Relaxed structures: Co2HfSi2

In Co2HfSi2, every Hf atom was replaced by Sc or Zr. Each began in the structure of Co2HfSi2, and the atoms and the lattice relaxed within its symmetry.

Co2HfSi2 (I4/mmm), relaxed in SCAN (VASP):
{"group": "I4/mmm", "cell": {"a": 3.685, "c": 9.47}, "sites": [["Co", "4d", 0, 0.5, 0.25], ["Hf", "2a", 0, 0, 0], ["Si", "4e", 0, 0, 0.3781]]}

Co2ScSi2 (I4/mmm), relaxed in SCAN (VASP):
{"group": "I4/mmm", "cell": {"a": 3.739, "c": 9.476}, "sites": [["Co", "4d", 0, 0.5, 0.25], ["Sc", "2a", 0, 0, 0], ["Si", "4e", 0, 0, 0.3749]]}

Co2ZrSi2 (I4/mmm), relaxed in SCAN (VASP):
{"group": "I4/mmm", "cell": {"a": 3.711, "c": 9.538}, "sites": [["Co", "4d", 0, 0.5, 0.25], ["Si", "4e", 0, 0, 0.3769], ["Zr", "2a", 0, 0, 0]]}
